Crystal record: Sn3P4 (P-43m)

Sn3P4 was modelled from Si3P4 (P-43m) by replacing Si by Sn.

We optimised the atoms and lattice with plane-wave r2SCAN in VASP, keeping the symmetry. We then ran the hybrid HSE06 (VASP) on the result.

Computing times, on virtual CPUs of a shared Intel Xeon server
Method | k-points | One run
r2SCAN (VASP) | 7×7×7 | not given
MS2 (GPAW) | 7×7×7 | 2.5 min on 2 CPUs
MGGAC (VASP) | 7×7×7 | not given
HSE06 (VASP) | 4×4×4 | not given
HSEsol (VASP) | 4×4×4 | not given
One run is the wall time to compute the 7-atom cell from scratch, at fixed geometry with those k-points, plus any analysis of its bands, orbitals and charges, which differs between methods.

The formation energy's elemental references include orthorhombic P. A mobility here is the drift mobility that phonons alone allow, with no impurities, defects or alloy disorder; a Hall mobility can be 0.6 to 2 times that. It is from the Boltzmann equation at the r2SCAN geometry, with bands fitted to a separate HSE06 run and spin–orbit coupling added. The phonons and couplings are PBEsol's, as the program for them takes no meta-GGA. The phonons are adjusted to match the speeds of sound and zone-centre vibrations of r2SCAN (VASP), and PBEsol's permittivity is lowered by a rule tuned to measured ones. In tests with r2SCAN the mobility was 0.7 to 1.2 times the highest measured one for the purest crystals (Si, Ge, GaAs and InP). Across 33 crystals this ratio was typically 1.3, as it was with PBEsol, and between 0.8 and 5 in four cases out of five. A change of under about 10% can be numerical. For electrons, two kinds of valley lie so close in energy that HSE06's usual error could change the mobility greatly.

Cubic, P-43m (No. 215), with a = 5.612 Å
Sn 3c (0, 1/2, 1/2)
P 4e (0.219, 0.219, 0.219)

Method | Band gap (eV) | Formation energy (eV/atom) | Volume per atom (Å³) | Electron mobility at 300 K (mean over directions), in cm²/(V s)
r2SCAN | 1.12 | 0.040 | 25.25 | 210
HSE06 | 1.53 | n/a | n/a | n/a

In r2SCAN the valence edge is mainly P p; the conduction edge is mainly Sn s and P p. LDA in the program GPAW disagrees on the band gap, giving 0.53 eV. PBEsol in the program Quantum ESPRESSO disagrees on the band gap, giving 0.59 eV.

At 0 K, r2SCAN finds no imaginary vibration at the zone centre. In r2SCAN it is unstable against its elements.